Relaxed structures: CaRu2O6

In CaRu2O6, a fraction x of the O atoms was replaced by S. Every composition used one cell of 9 atoms with 6 of these sites, and the atoms and the lattice relaxed.

CaRu2O6 (P-31m), relaxed in PBEsol (VASP):
{"group": "P-31m", "cell": {"a": 5.202, "c": 4.761}, "sites": [["Ca", "1a", 0, 0, 0], ["O", "6k", 0, 0.3766, 0.2857], ["Ru", "2d", "1/3", "2/3", 0.5]]}
